Relaxed structures: MnGaGe

In MnGaGe, one Ge atom in 8 was replaced by Na, Rh or Re. All runs used one cell of 24 atoms, in which the atoms and the lattice relaxed.

Na substituting for Ge in MnGaGe (P4/nmm), 1 in 8, spin-polarized, relaxed in r2SCAN:
{"group": "I4mm", "cell": {"a": 8.119, "c": 11.919}, "sites": [["Ga", "2a", 0, 0, 0.1121], ["Ga", "2a", 0, 0, 0.6443], ["Ga", "4b", 0, 0.5, 0.1525], ["Ga", "8c", 0.249, 0.249, 0.3582], ["Ge", "2a", 0, 0, 0.8577], ["Ge", "4b", 0, 0.5, 0.3602], ["Ge", "8c", 0.2443, 0.2443, 0.1455], ["Mn", "8d", 0, 0.2522, 0.5062], ["Mn", "8d", 0, 0.2596, 0.9977], ["Na", "2a", 0, 0, 0.3297]]}

Na substituting for Ge in MnGaGe (P4/nmm), 1 in 8, spin-polarized, relaxed in PBEsol:
{"group": "I4mm", "cell": {"a": 7.783, "c": 11.699}, "sites": [["Ga", "2a", 0, 0, 0.1054], ["Ga", "2a", 0, 0, 0.6446], ["Ga", "4b", 0, 0.5, 0.1514], ["Ga", "8c", 0.246, 0.246, 0.3605], ["Ge", "2a", 0, 0, 0.862], ["Ge", "4b", 0, 0.5, 0.3615], ["Ge", "8c", 0.2468, 0.2468, 0.1435], ["Mn", "8d", 0, 0.2542, 0.5057], ["Mn", "8d", 0, 0.2629, 0.9992], ["Na", "2a", 0, 0, 0.3262]]}

Rh substituting for Ge in MnGaGe (P4/nmm), 1 in 8, spin-polarized, relaxed in r2SCAN:
{"group": "I4mm", "cell": {"a": 8.135, "c": 11.724}, "sites": [["Ga", "2a", 0, 0, 0.1629], ["Ga", "2a", 0, 0, 0.6414], ["Ga", "4b", 0, 0.5, 0.1497], ["Ga", "8c", 0.2252, 0.2252, 0.3475], ["Ge", "2a", 0, 0, 0.8566], ["Ge", "4b", 0, 0.5, 0.362], ["Ge", "8c", 0.2484, 0.2484, 0.1381], ["Mn", "8d", 0, 0.2441, 0.9942], ["Mn", "8d", 0, 0.2594, 0.5056], ["Rh", "2a", 0, 0, 0.3741]]}

Rh substituting for Ge in MnGaGe (P4/nmm), 1 in 8, spin-polarized, relaxed in PBEsol:
{"group": "I4mm", "cell": {"a": 7.72, "c": 11.636}, "sites": [["Ga", "2a", 0, 0, 0.1555], ["Ga", "2a", 0, 0, 0.6414], ["Ga", "4b", 0, 0.5, 0.1491], ["Ga", "8c", 0.2337, 0.2337, 0.3503], ["Ge", "2a", 0, 0, 0.8559], ["Ge", "4b", 0, 0.5, 0.3636], ["Ge", "8c", 0.2488, 0.2488, 0.1378], ["Mn", "8d", 0, 0.2461, 0.997], ["Mn", "8d", 0, 0.2583, 0.5037], ["Rh", "2a", 0, 0, 0.3669]]}

Re substituting for Ge in MnGaGe (P4/nmm), 1 in 8, spin-polarized, relaxed in r2SCAN:
{"group": "I4mm", "cell": {"a": 8.155, "c": 11.679}, "sites": [["Ga", "2a", 0, 0, 0.1656], ["Ga", "2a", 0, 0, 0.6379], ["Ga", "4b", 0, 0.5, 0.1498], ["Ga", "8c", 0.2295, 0.2295, 0.3482], ["Ge", "2a", 0, 0, 0.8536], ["Ge", "4b", 0, 0.5, 0.3631], ["Ge", "8c", 0.2492, 0.2492, 0.1373], ["Mn", "8d", 0, 0.2416, 0.9945], ["Mn", "8d", 0, 0.2591, 0.5037], ["Re", "2a", 0, 0, 0.3824]]}

Re substituting for Ge in MnGaGe (P4/nmm), 1 in 8, spin-polarized, relaxed in PBEsol:
{"group": "I4mm", "cell": {"a": 7.789, "c": 11.427}, "sites": [["Ga", "2a", 0, 0, 0.1597], ["Ga", "2a", 0, 0, 0.6399], ["Ga", "4b", 0, 0.5, 0.1467], ["Ga", "8c", 0.2437, 0.2437, 0.3522], ["Ge", "2a", 0, 0, 0.857], ["Ge", "4b", 0, 0.5, 0.3632], ["Ge", "8c", 0.2495, 0.2495, 0.1348], ["Mn", "8d", 0, 0.246, 0.9983], ["Mn", "8d", 0, 0.2563, 0.499], ["Re", "2a", 0, 0, 0.3866]]}
